Relaxed structures: PbSnTe2

Superlattices of PbSnTe2 and PbSnSe2 were built with (11-20) interfaces. Each has n planes of Te and then n of Se, and n was varied. Indices refer to the conventional cell of the ordered crystal (R3m). Each stands free: its atoms and lattice relaxed, so the two kinds of layer share one in-plane lattice. The two pure crystals are given unstrained, in the same structure.

PbSnTe2 (R3m), relaxed in HSE06 (VASP):
{"group": "R3m", "cell": {"a": 4.446, "c": 24.451}, "sites": [["Pb", "3a", 0, 0, 0.0019], ["Sn", "3a", 0, 0, 0.8295], ["Te", "3a", 0, 0, 0.2287], ["Te", "3a", 0, 0, 0.4061]]}

PbSnTe2 (R3m), relaxed in PBEsol (VASP):
{"group": "R3m", "cell": {"a": 4.4, "c": 23.568}, "sites": [["Pb", "3a", 0, 0, 0.0024], ["Sn", "3a", 0, 0, 0.1728], ["Te", "3a", 0, 0, 0.5912], ["Te", "3a", 0, 0, 0.7675]]}

PbSnTe2 (R3m), relaxed in MS-B86bl (VASP):
{"group": "R3m", "cell": {"a": 4.449, "c": 24.171}, "sites": [["Pb", "3a", 0, 0, 0.0007], ["Sn", "3a", 0, 0, 0.8286], ["Te", "3a", 0, 0, 0.2296], ["Te", "3a", 0, 0, 0.4071]]}

PbSnTeSe (Pm), 1 + 1 superlattice, relaxed in HSE06 (VASP):
{"group": "Pm", "cell": {"a": 7.459, "b": 4.331, "c": 8.389, "beta": 106.54}, "sites": [["Pb", "1a", 0.9802, 0, 0.9991], ["Pb", "1b", 0.5084, 0.5, 0.9833], ["Se", "1a", 0.5933, 0, 0.7865], ["Se", "1a", 0.7828, 0, 0.3348], ["Sn", "1a", 0.1636, 0, 0.5084], ["Sn", "1b", 0.6775, 0.5, 0.5093], ["Te", "1b", 0.0942, 0.5, 0.7835], ["Te", "1b", 0.2678, 0.5, 0.2986]]}

PbSnTeSe (Pm), 1 + 1 superlattice, relaxed in PBEsol (VASP):
{"group": "Pm", "cell": {"a": 7.376, "b": 4.285, "c": 8.09, "beta": 107.15}, "sites": [["Pb", "1a", 0.9796, 0, 0.0109], ["Pb", "1b", 0.518, 0.5, 0.9944], ["Se", "1a", 0.5866, 0, 0.7725], ["Se", "1a", 0.7769, 0, 0.3231], ["Sn", "1a", 0.1684, 0, 0.5172], ["Sn", "1b", 0.6782, 0.5, 0.5147], ["Te", "1b", 0.0941, 0.5, 0.7803], ["Te", "1b", 0.266, 0.5, 0.2904]]}

PbSnTeSe (Pm), 1 + 1 superlattice, relaxed in r2SCAN (VASP):
{"group": "Pm", "cell": {"a": 7.46, "b": 4.335, "c": 8.44, "beta": 106.41}, "sites": [["Pb", "1a", 0.979, 0, 0.9972], ["Pb", "1b", 0.5093, 0.5, 0.9837], ["Se", "1a", 0.593, 0, 0.7868], ["Se", "1a", 0.7824, 0, 0.3351], ["Sn", "1a", 0.1633, 0, 0.508], ["Sn", "1b", 0.6774, 0.5, 0.5089], ["Te", "1b", 0.0946, 0.5, 0.7835], ["Te", "1b", 0.2688, 0.5, 0.3001]]}

PbSnTeSe (Pm), 1 + 1 superlattice, relaxed in MS-B86bl (VASP):
{"group": "Pm", "cell": {"a": 7.466, "b": 4.35, "c": 8.336, "beta": 106.53}, "sites": [["Pb", "1a", 0.9824, 0, 0.0015], ["Pb", "1b", 0.508, 0.5, 0.9844], ["Se", "1a", 0.5926, 0, 0.7842], ["Se", "1a", 0.7825, 0, 0.3338], ["Sn", "1a", 0.1644, 0, 0.5112], ["Sn", "1b", 0.678, 0.5, 0.5117], ["Te", "1b", 0.0929, 0.5, 0.7801], ["Te", "1b", 0.2671, 0.5, 0.2963]]}

PbSnTeSe (Pc), 2 + 2 superlattice, relaxed in HSE06 (VASP):
{"group": "Pc", "cell": {"a": 8.363, "b": 8.648, "c": 7.484, "beta": 107.21}, "sites": [["Pb", "2a", 0.9873, 0.3864, 0.4857], ["Pb", "2a", 0.9976, 0.1372, 0.0105], ["Se", "2a", 0.3225, 0.377, 0.2778], ["Se", "2a", 0.7864, 0.3776, 0.0957], ["Sn", "2a", 0.5083, 0.3863, 0.6606], ["Sn", "2a", 0.5094, 0.1371, 0.1759], ["Te", "2a", 0.3089, 0.1271, 0.7646], ["Te", "2a", 0.783, 0.1265, 0.597]]}

PbSnTeSe (Pc), 2 + 2 superlattice, relaxed in PBEsol (VASP):
{"group": "Pc", "cell": {"a": 8.048, "b": 8.564, "c": 7.405, "beta": 107.5}, "sites": [["Pb", "2a", 0.0102, 0.1389, 0.0146], ["Pb", "2a", 0.9992, 0.3871, 0.4872], ["Se", "2a", 0.3101, 0.3776, 0.2769], ["Se", "2a", 0.7744, 0.3777, 0.09], ["Sn", "2a", 0.5158, 0.3877, 0.6663], ["Sn", "2a", 0.517, 0.1391, 0.1767], ["Te", "2a", 0.2999, 0.127, 0.7612], ["Te", "2a", 0.7767, 0.126, 0.5949]]}

PbSnTeSe (Pc), 2 + 2 superlattice, relaxed in r2SCAN (VASP):
{"group": "Pc", "cell": {"a": 8.423, "b": 8.653, "c": 7.49, "beta": 107.02}, "sites": [["Pb", "2a", 0.9869, 0.3871, 0.4848], ["Pb", "2a", 0.9962, 0.1374, 0.0103], ["Se", "2a", 0.3231, 0.377, 0.2782], ["Se", "2a", 0.787, 0.3777, 0.0959], ["Sn", "2a", 0.5075, 0.3865, 0.6595], ["Sn", "2a", 0.5091, 0.1368, 0.1764], ["Te", "2a", 0.3104, 0.1277, 0.7656], ["Te", "2a", 0.7833, 0.1272, 0.597]]}

PbSnTeSe (Pc), 2 + 2 superlattice, relaxed in MS-B86bl (VASP):
{"group": "Pc", "cell": {"a": 8.296, "b": 8.685, "c": 7.496, "beta": 107.05}, "sites": [["Pb", "2a", 0.9887, 0.3851, 0.4853], ["Pb", "2a", 0.9997, 0.1361, 0.0084], ["Se", "2a", 0.3222, 0.3771, 0.2795], ["Se", "2a", 0.7835, 0.3777, 0.0943], ["Sn", "2a", 0.5115, 0.3858, 0.6632], ["Sn", "2a", 0.512, 0.1364, 0.1773], ["Te", "2a", 0.3062, 0.1267, 0.7651], ["Te", "2a", 0.7796, 0.1258, 0.5946]]}

PbSnSe2 (R3m), relaxed in HSE06 (VASP):
{"group": "R3m", "cell": {"a": 4.204, "c": 23.203}, "sites": [["Pb", "3a", 0, 0, 0.9978], ["Se", "3a", 0, 0, 0.5953], ["Se", "3a", 0, 0, 0.7716], ["Sn", "3a", 0, 0, 0.1693]]}

PbSnSe2 (R3m), relaxed in PBEsol (VASP):
{"group": "R3m", "cell": {"a": 4.163, "c": 22.278}, "sites": [["Pb", "3a", 0, 0, 0.0022], ["Se", "3a", 0, 0, 0.5917], ["Se", "3a", 0, 0, 0.7677], ["Sn", "3a", 0, 0, 0.1724]]}

PbSnSe2 (R3m), relaxed in r2SCAN (VASP):
{"group": "R3m", "cell": {"a": 4.202, "c": 23.354}, "sites": [["Pb", "3a", 0, 0, 0.9976], ["Se", "3a", 0, 0, 0.5953], ["Se", "3a", 0, 0, 0.7719], ["Sn", "3a", 0, 0, 0.1692]]}

PbSnSe2 (R3m), relaxed in MS-B86bl (VASP):
{"group": "R3m", "cell": {"a": 4.221, "c": 23.133}, "sites": [["Pb", "3a", 0, 0, 0.0019], ["Se", "3a", 0, 0, 0.2288], ["Se", "3a", 0, 0, 0.4057], ["Sn", "3a", 0, 0, 0.8298]]}
